Tetragonal CsLiAu2Cl6 from first principles

The starting structure is that of CsAuBr3 (I4/mmm), with half of the Cs replaced by Li and Br replaced by Cl in one ordered arrangement.

Method
VASP relaxed the cell in r2SCAN, with PBE PAW potentials (Li_sv, Cl, Cs_sv, Au), a 520 eV cutoff, Gaussian smearing of 0.02 eV. That geometry also served for the hybrid HSE06 (VASP).

Computing times, on virtual CPUs of a shared server
Method | k-points | One run
r2SCAN (VASP) | 5×5×5 | not given
r2SCAN (GPAW) | 5×5×5 | 11 min on 8 CPUs
MS2 (GPAW) | 5×5×5 | 8.2 min on 2 CPUs
HSE06 (VASP) | 3×3×3 | not given
One run is the wall time to compute the 10-atom cell from scratch, at fixed geometry with those k-points, plus any analysis of its bands, orbitals and charges, which differs between methods.

A machine-learned potential finds that this structure, once disturbed, distorts and gains at least 109 meV per atom. The HSE06 k-mesh misses a band edge, which was reached by a step of 0.48 eV along the r2SCAN bands.

Structure
The crystal is tetragonal (I-4m2). Its primitive cell in JSON:
{"lattice_angstrom": [[-3.6679, 3.6679, 5.4034], [3.6679, -3.6679, 5.4034], [3.6679, 3.6679, -5.4034]], "species": ["Li", "Cl", "Cl", "Cl", "Cl", "Cl", "Cl", "Cs", "Au", "Au"], "fractional": [[0.25, 0.75, 0.5], [0.2861, 0.2861, 0.0], [0.2258, 0.7742, 0.0], [0.7139, 0.7139, 0.0], [0.2258, 0.2258, 0.4515], [0.7742, 0.2258, 0.0], [0.7742, 0.7742, 0.5485], [0.75, 0.25, 0.5], [0.0, 0.0, 0.0], [0.5, 0.5, 0.0]]}

Properties
Method | Band gap (eV) | Formation energy (eV/atom) | Volume per atom (Å³) | Harmonic-mean electron mass (m_e)
r2SCAN | 0.54 | −1.028 | 29.08 | 0.171
HSE06 | 0.99 | n/a | n/a | n/a

In r2SCAN the gap is indirect; the valence edge is mainly Au d and Cl p; the conduction edge is mainly Cl p and Au d. In GPAW, r2SCAN gives a band gap of 0.38 eV. Local-orbital PBEsol+D3(BJ) in the program SIESTA disagrees on the band gap, giving 0.00 eV.

Stability
At 0 K, local-orbital PBEsol+D3(BJ) in the program SIESTA finds it unstable, with imaginary vibration at the zone centre (down to 169i cm⁻¹).